Relaxed structures: Ba3ScNb2O9

In Ba3ScNb2O9, one Ba atom in 6 (site 2 of 2) was replaced by Ca, Cs or La. All runs used one cell of 30 atoms, in which the atoms and the lattice relaxed.

Ba3ScNb2O9 (P-3m1), relaxed in PBEsol:
{"group": "P-3m1", "cell": {"a": 5.781, "c": 7.081}, "sites": [["Ba", "1a", 0, 0, 0], ["Ba", "2d", "1/3", "2/3", 0.3356], ["Nb", "2d", "1/3", "2/3", 0.8305], ["O", "3e", 0, 0.5, 0], ["O", "6i", 0.1705, 0.3411, 0.6727], ["Sc", "1b", 0, 0, 0.5]]}

Ba3ScNb2O9 (P-3m1), relaxed in HSE06:
{"group": "P-3m1", "cell": {"a": 5.797, "c": 7.1}, "sites": [["Ba", "1a", 0, 0, 0], ["Ba", "2d", "1/3", "2/3", 0.665], ["Nb", "2d", "1/3", "2/3", 0.1694], ["O", "3e", 0, 0.5, 0], ["O", "6i", 0.1713, 0.3426, 0.3264], ["Sc", "1b", 0, 0, 0.5]]}

Ba3ScNb2O9 (P-3m1), relaxed in HSEsol:
{"group": "P-3m1", "cell": {"a": 5.752, "c": 7.045}, "sites": [["Ba", "1a", 0, 0, 0], ["Ba", "2d", "1/3", "2/3", 0.3357], ["Nb", "2d", "1/3", "2/3", 0.8309], ["O", "3e", 0, 0.5, 0], ["O", "6i", 0.171, 0.3419, 0.6733], ["Sc", "1b", 0, 0, 0.5]]}

Ca substituting for Ba (site 2 of 2) in Ba3ScNb2O9 (P-3m1), 1 in 6, relaxed in PBEsol:
30
Lattice="5.7492 0 0 -2.8746 4.9788 0 0 -0.0001 14.0946" pbc="T T T"
O 2.745 0.007 0.018
O 4.367 2.372 0.017
O 1.508 2.594 0.018
Ba 2.874 4.977 0.012
Nb 2.874 1.658 1.212
O 4.073 0.52 2.307
O 1.29 1.187 2.308
O 3.259 3.265 2.308
Ca 0 3.317 2.569
Sc 2.874 4.977 3.476
O -0.128 1.714 4.657
Ba 2.874 1.658 4.661
O 1.45 4.009 4.656
O -1.327 4.228 4.658
Nb -0.001 3.317 5.826
O 1.41 2.447 7.011
O -1.46 2.53 7.012
O 0.047 4.974 7.011
Ba 2.874 4.977 7.032
Nb 2.874 1.658 8.223
O 1.484 0.81 9.341
O 4.302 0.878 9.341
O 2.834 3.284 9.341
Ba -0.001 3.317 9.419
Sc 2.874 4.977 10.573
Ba 2.874 1.658 11.737
O 0.065 1.698 11.802
O -1.435 4.07 11.801
O 1.369 4.184 11.802
Nb -0.001 3.317 12.937

Ca substituting for Ba (site 2 of 2) in Ba3ScNb2O9 (P-3m1), 1 in 6, relaxed in HSE06:
30
Lattice="5.7668 -0.0001 0.0001 -2.8834 4.9941 -0.0002 0.0002 -0.0004 14.1314" pbc="T T T"
O 2.773 0.003 0.02
O 4.374 2.399 0.02
O 1.498 2.588 0.022
Ba 2.882 4.993 0.015
Nb 2.882 1.663 1.213
O 4.108 0.571 2.304
O 1.326 1.147 2.307
O 3.217 3.269 2.306
Ca 0 3.329 2.567
Sc 2.883 4.992 3.495
O -0.106 1.727 4.672
Ba 2.883 1.662 4.676
O 1.436 4.036 4.669
O -1.335 4.218 4.673
Nb -0.001 3.327 5.845
O -1.457 2.528 7.031
O 1.421 2.465 7.029
O 0.036 4.989 7.03
Ba 2.883 4.992 7.051
Nb 2.883 1.662 8.24
O 1.488 0.827 9.362
O 4.302 0.873 9.364
Ba -0.001 3.327 9.436
O 2.855 3.288 9.363
Sc 2.883 4.992 10.596
O 0.049 1.711 11.841
Ba 2.882 1.663 11.766
O -1.425 4.092 11.84
O 1.374 4.178 11.842
Nb -0.001 3.327 12.968

Ca substituting for Ba (site 2 of 2) in Ba3ScNb2O9 (P-3m1), 1 in 6, relaxed in HSEsol:
30
Lattice="5.7218 0.0002 0.0003 -2.8607 4.955 0.0002 0.0008 0.0009 14.0222" pbc="T T T"
O 2.748 0.004 0.02
O 4.34 2.376 0.021
O 1.489 2.569 0.02
Ba 2.859 4.953 0.013
Nb 2.86 1.649 1.204
O 4.07 0.552 2.291
O 1.303 1.15 2.29
O 3.205 3.246 2.292
Ca 0 3.3 2.549
Sc 2.861 4.954 3.465
O -0.107 1.713 4.633
Ba 2.862 1.651 4.638
O 1.432 4.006 4.637
O -1.323 4.191 4.635
Nb 0 3.303 5.801
O 1.41 2.445 6.976
O -1.446 2.509 6.976
O 0.037 4.951 6.977
Ba 2.861 4.954 6.996
Nb 2.861 1.651 8.176
O 1.476 0.819 9.292
O 4.273 0.867 9.294
O 2.833 3.266 9.292
Ba 0 3.302 9.367
Sc 2.86 4.954 10.515
O 0.051 1.695 11.747
Ba 2.86 1.651 11.671
O -1.417 4.061 11.747
O 1.366 4.149 11.747
Nb -0.001 3.302 12.869

Cs substituting for Ba (site 2 of 2) in Ba3ScNb2O9 (P-3m1), 1 in 6, relaxed in PBEsol:
30
Lattice="5.789 0 0 -2.8945 5.0134 0 0 0 14.2104" pbc="T T T"
Ba 0 0 0.02
Nb 2.895 1.671 1.235
O 1.49 0.86 2.294
O 4.299 0.86 2.294
O 2.895 3.293 2.294
Cs 0 3.342 2.383
Sc 0 0 3.54
Ba 2.895 1.671 4.714
O 0 1.679 4.865
O -1.441 4.174 4.865
O 1.441 4.174 4.865
Nb 0 3.342 5.891
Ba 0 0 7.113
O 2.895 0.001 7.129
O 1.448 2.506 7.129
O 4.341 2.506 7.129
Nb 2.895 1.671 8.324
O 1.485 0.857 9.428
O 4.304 0.857 9.428
O 2.895 3.299 9.428
Ba 0 3.342 9.496
Sc 0 0 10.669
O 0 1.72 11.862
Ba 2.895 1.671 11.853
O -1.405 4.153 11.862
O 1.405 4.153 11.862
Nb 0 3.342 13.013
O 2.895 0.028 14.127
O 1.471 2.493 14.127
O 4.318 2.493 14.127

Cs substituting for Ba (site 2 of 2) in Ba3ScNb2O9 (P-3m1), 1 in 6, relaxed in HSE06:
30
Lattice="5.8059 0 0 -2.903 5.0281 0 0 0 14.252" pbc="T T T"
Ba 0 0 0.014
Nb 2.903 1.676 1.245
O 1.504 0.869 2.292
O 4.302 0.869 2.292
O 2.903 3.291 2.292
Cs 0 3.352 2.389
Sc 0 0 3.554
Ba 2.903 1.676 4.742
O 0 1.694 4.884
O -1.436 4.181 4.884
O 1.436 4.181 4.884
Nb 0 3.352 5.908
Ba 0 0 7.136
O 2.903 0.004 7.151
O 1.455 2.512 7.151
O 4.351 2.512 7.151
Nb 2.903 1.676 8.348
O 1.495 0.863 9.45
O 4.311 0.863 9.45
O 2.903 3.301 9.45
Ba 0 3.352 9.519
Sc 0 0 10.697
O 0 1.733 11.903
Ba 2.903 1.676 11.893
O -1.402 4.161 11.903
O 1.402 4.161 11.903
Nb 0 3.352 13.05
O 2.903 0.023 14.166
O 1.471 2.503 14.166
O 4.335 2.503 14.166

Cs substituting for Ba (site 2 of 2) in Ba3ScNb2O9 (P-3m1), 1 in 6, relaxed in HSEsol:
30
Lattice="5.7595 0 0 -2.8798 4.9879 0 0 0 14.1353" pbc="T T T"
Ba 0 0 0.017
Nb 2.88 1.663 1.229
O 1.488 0.859 2.277
O 4.272 0.859 2.277
O 2.88 3.27 2.277
Cs 0 3.325 2.372
Sc 0 0 3.522
Ba 2.88 1.663 4.691
O 0 1.675 4.843
O -1.429 4.15 4.843
O 1.429 4.15 4.843
Nb 0 3.325 5.86
Ba 0 0 7.077
O 2.88 0.002 7.092
O 1.442 2.493 7.092
O 4.318 2.493 7.092
Nb 2.88 1.663 8.277
O 1.48 0.855 9.376
O 4.279 0.855 9.376
Ba 0 3.325 9.444
O 2.88 3.278 9.376
Sc 0 0 10.609
O 0 1.717 11.805
Ba 2.88 1.663 11.788
O -1.393 4.13 11.805
O 1.393 4.13 11.805
Nb 0 3.325 12.945
O 2.88 0.026 14.053
O 1.463 2.481 14.053
O 4.297 2.481 14.053

La substituting for Ba (site 2 of 2) in Ba3ScNb2O9 (P-3m1), 1 in 6, relaxed in PBEsol:
30
Lattice="5.7746 0.0062 -0.0014 -2.8819 5.0016 -0.0069 -0.0034 -0.0213 14.0801" pbc="T T T"
O -1.438 2.551 0.07
O 0.09 4.953 0.133
Nb 2.884 1.68 1.172
O 2.598 3.376 2.233
O 1.448 0.876 2.318
O 4.37 1.13 2.402
La 0.103 3.149 2.478
Sc 2.891 4.98 3.501
O -1.372 3.993 4.522
O 1.364 4.132 4.615
Ba 2.896 1.635 4.691
O 0.095 1.672 4.695
Nb -0.003 3.314 5.848
O 2.837 0.004 6.973
O 1.436 2.534 7.033
O 4.322 2.493 6.996
Ba 5.761 -0.005 7.073
Nb 2.876 1.662 8.208
O 1.462 0.845 9.339
O 4.292 0.811 9.312
Ba -0.008 3.327 9.419
O 2.911 3.281 9.357
Sc 5.763 -0.001 10.567
Ba 2.879 1.663 11.686
O -0.06 1.715 11.764
O 1.411 4.14 11.792
O -1.411 4.194 11.827
Nb -0.002 3.322 12.92
Ba 2.889 4.984 14.05
O 1.419 2.401 14.064

La substituting for Ba (site 2 of 2) in Ba3ScNb2O9 (P-3m1), 1 in 6, relaxed in HSE06:
30
Lattice="5.7921 0.0054 0.0011 -2.8914 5.0181 -0.008 0.0028 -0.0209 14.1171" pbc="T T T"
O 1.419 2.456 0.006
O -1.446 2.562 0.07
O 0.071 4.988 0.11
Nb 2.893 1.684 1.169
O 1.453 0.88 2.316
O 2.629 3.366 2.256
O 4.375 1.105 2.386
La 0.111 3.148 2.495
Sc 2.904 4.993 3.512
O -1.371 4.027 4.554
O 1.365 4.143 4.632
Ba 2.909 1.639 4.703
O 0.082 1.702 4.682
Nb 0.002 3.327 5.873
O 2.861 -0.005 7.004
O 1.444 2.529 7.042
O 4.342 2.497 7.015
Ba 2.892 5.011 7.086
Nb 2.888 1.667 8.226
O 4.305 0.829 9.345
O 1.477 0.851 9.36
Ba -0.004 3.338 9.444
O 2.916 3.292 9.369
Sc 5.782 -0.003 10.594
Ba 2.891 1.668 11.719
O -0.041 1.72 11.816
O 1.414 4.148 11.828
O -1.406 4.189 11.855
Nb -0.001 3.333 12.956
Ba 2.9 5 14.089

La substituting for Ba (site 2 of 2) in Ba3ScNb2O9 (P-3m1), 1 in 6, relaxed in HSEsol:
30
Lattice="5.7476 0.0055 0.0002 -2.8691 4.977 -0.0065 0.0005 -0.0181 14.0059" pbc="T T T"
O 1.407 2.427 0.007
O -1.435 2.543 0.072
O 0.077 4.938 0.117
Nb 2.871 1.67 1.163
O 2.604 3.34 2.239
O 1.454 0.854 2.303
O 4.351 1.102 2.369
La 0.095 3.146 2.464
Sc 2.879 4.957 3.485
O -1.366 3.992 4.518
O 0.083 1.686 4.648
O 1.351 4.115 4.591
Ba 2.882 1.63 4.664
Nb -0.001 3.301 5.826
O 2.835 -0.001 6.948
O 1.433 2.512 6.987
O 4.307 2.479 6.961
Ba 2.869 4.973 7.029
Nb 2.865 1.655 8.161
O 1.46 0.845 9.288
O 4.272 0.82 9.272
O 2.892 3.269 9.3
Ba -0.005 3.312 9.371
Sc 5.738 -0.001 10.51
Ba 2.868 1.656 11.625
O -0.045 1.704 11.72
O 1.405 4.117 11.735
O -1.398 4.161 11.76
Nb -0.001 3.307 12.855
Ba 2.877 4.962 13.978
